Relaxed structures: SrHfP2

Films of SrHfP2 with (11-20) faces were cut to different thicknesses. Each has the bulk's composition, and bare surfaces. Indices refer to the conventional cell of the ordered crystal (R3m). The in-plane lattice was held at the bulk's, and all atoms relaxed.

SrHfP2 (R3m), relaxed in PBEsol:
{"group": "R3m", "cell": {"a": 3.825, "c": 20.961}, "sites": [["Hf", "3a", 0, 0, 0.8288], ["P", "3a", 0, 0, 0.2328], ["P", "3a", 0, 0, 0.4276], ["Sr", "3a", 0, 0, 0]]}

The (11-20) surface of SrHfP2 (R3m), 5.7 Å film, relaxed in r2SCAN:
12
Lattice="7.4012 -0.0098 0 -2.0248 6.4069 0 0 0 16.8246" pbc="T T F"
Sr -0.966 3.41 6.163
P 3.638 4.404 6.402
P 0.291 6.094 6.408
Hf 2.929 2.078 6.832
P 4.826 1.449 8.412
P 1.054 2.764 8.412
Hf 1.851 5.319 8.412
Sr 5.35 6.287 8.412
Hf 2.929 2.078 9.993
P 3.638 4.404 10.423
P 0.291 6.094 10.417
Sr -0.966 3.41 10.661

The (11-20) surface of SrHfP2 (R3m), 5.7 Å film, relaxed in PBEsol:
12
Lattice="7.3282 0.0004 0 -1.9962 6.3161 0 0 0 16.8246" pbc="T T F"
Sr -0.957 3.33 6.212
P 0.303 5.993 6.417
P 3.608 4.382 6.453
Hf 2.89 2.055 6.846
P 4.806 1.472 8.412
P 1.02 2.725 8.412
Hf 1.854 5.248 8.412
Sr 5.319 6.202 8.412
Hf 2.89 2.055 9.979
P 3.608 4.382 10.372
P 0.303 5.993 10.407
Sr -0.957 3.33 10.612

The (11-20) surface of SrHfP2 (R3m), 7.6 Å film, relaxed in r2SCAN:
16
Lattice="7.4012 -0.0098 0 -2.0248 6.4069 0 0 0 18.7368" pbc="T T F"
Sr -0.936 3.364 6.245
P 0.272 6.151 6.324
P 3.656 4.401 6.405
Hf 2.947 2.084 7.013
Hf 1.896 5.298 8.128
Sr 5.331 6.365 8.205
P 4.77 1.419 8.509
P 1.109 2.775 8.507
P 3.757 4.622 10.228
P 0.097 5.979 10.23
Sr 6.344 3.161 10.532
Hf 2.908 2.095 10.609
Hf 1.934 5.288 11.724
P 4.669 1.197 12.332
P 1.284 2.948 12.413
Sr 0.077 0.161 12.492

The (11-20) surface of SrHfP2 (R3m), 7.6 Å film, relaxed in PBEsol:
16
Lattice="7.3282 0.0004 0 -1.9962 6.3161 0 0 0 18.7368" pbc="T T F"
Sr -0.919 3.289 6.314
P 0.273 6.052 6.356
P 3.639 4.37 6.457
Hf 2.915 2.063 7.021
Hf 1.877 5.233 8.181
Sr 5.286 6.288 8.211
P 4.731 1.426 8.532
P 1.099 2.726 8.54
P 3.733 4.584 10.204
P 0.101 5.884 10.197
Sr 6.284 3.13 10.526
Hf 2.875 2.075 10.556
Hf 1.917 5.221 11.716
P 4.637 1.212 12.28
Sr 0.079 0.131 12.423
P 1.271 2.894 12.381

The (11-20) surface of SrHfP2 (R3m), 9.6 Å film, relaxed in r2SCAN:
20
Lattice="7.4012 -0.0098 0 -2.0248 6.4069 0 0 0 20.6491" pbc="T T F"
Sr -0.887 3.426 6.097
P 0.309 6.138 6.322
P 3.704 4.403 6.418
Hf 2.979 2.077 6.908
Sr 5.353 6.335 8.244
Hf 1.886 5.291 8.29
P 1.108 2.745 8.412
P 4.744 1.414 8.499
Hf 2.857 2.107 10.325
Sr 6.286 3.252 10.325
P 3.579 4.693 10.325
P 0.199 5.927 10.325
P 4.744 1.414 12.15
P 1.108 2.745 12.237
Hf 1.886 5.291 12.359
Sr 5.353 6.335 12.405
Hf 2.979 2.077 13.741
P 3.704 4.403 14.231
P 0.309 6.138 14.327
Sr -0.887 3.426 14.553

The (11-20) surface of SrHfP2 (R3m), 9.6 Å film, relaxed in PBEsol:
20
Lattice="7.3282 0.0004 0 -1.9962 6.3161 0 0 0 20.6491" pbc="T T F"
Sr -0.882 3.331 6.19
P 0.308 6.036 6.36
P 3.678 4.371 6.484
Hf 2.942 2.052 6.94
Hf 1.871 5.224 8.321
Sr 5.318 6.258 8.278
P 1.088 2.708 8.449
P 4.721 1.417 8.521
Hf 2.835 2.089 10.325
Sr 6.231 3.224 10.325
P 3.559 4.66 10.325
P 0.203 5.848 10.325
P 4.721 1.417 12.128
P 1.088 2.708 12.2
Hf 1.871 5.224 12.328
Sr 5.318 6.258 12.371
Hf 2.942 2.052 13.709
P 3.678 4.371 14.165
P 0.308 6.036 14.289
Sr -0.882 3.331 14.459

The (11-20) surface of SrHfP2 (R3m), 11.5 Å film, relaxed in r2SCAN:
24
Lattice="7.4012 -0.0098 0 -2.0248 6.4069 0 0 0 22.5614" pbc="T T F"
Sr -0.873 3.401 6.127
P 0.323 6.145 6.304
P 3.713 4.401 6.416
Hf 2.998 2.077 6.969
Hf 1.908 5.286 8.202
Sr 5.361 6.352 8.17
P 1.114 2.755 8.425
P 4.782 1.399 8.505
P 0.163 5.953 10.245
P 3.607 4.673 10.291
Sr 6.312 3.22 10.358
Hf 2.862 2.12 10.499
Hf 1.849 5.323 12.063
Sr 7.324 0.016 12.204
P 4.619 1.47 12.27
P 1.175 2.75 12.317
P 3.769 4.602 14.057
P 0.102 5.958 14.137
Hf 2.921 2.082 14.359
Sr 6.373 3.148 14.391
Hf 1.985 5.281 15.592
P 4.726 1.197 16.146
P 1.335 2.942 16.257
Sr 0.139 0.198 16.435

The (11-20) surface of SrHfP2 (R3m), 11.5 Å film, relaxed in PBEsol:
24
Lattice="7.3282 0.0004 0 -1.9962 6.3161 0 0 0 22.5614" pbc="T T F"
Sr -0.864 3.315 6.228
P 0.323 6.041 6.365
P 3.688 4.366 6.493
Hf 2.964 2.051 7.012
Sr 5.317 6.27 8.216
Hf 1.889 5.216 8.272
P 1.099 2.709 8.481
P 4.749 1.401 8.553
P 3.593 4.629 10.305
P 0.162 5.874 10.253
Sr 6.26 3.196 10.383
Hf 2.836 2.1 10.491
Hf 1.838 5.258 12.07
Sr 7.258 0.038 12.178
P 4.591 1.471 12.257
P 1.16 2.716 12.308
P 3.75 4.559 14.008
P 0.101 5.867 14.08
Hf 2.887 2.058 14.289
Sr 6.315 3.112 14.345
Hf 1.966 5.209 15.55
P 4.687 1.208 16.068
P 1.321 2.883 16.197
Sr 0.134 0.157 16.333
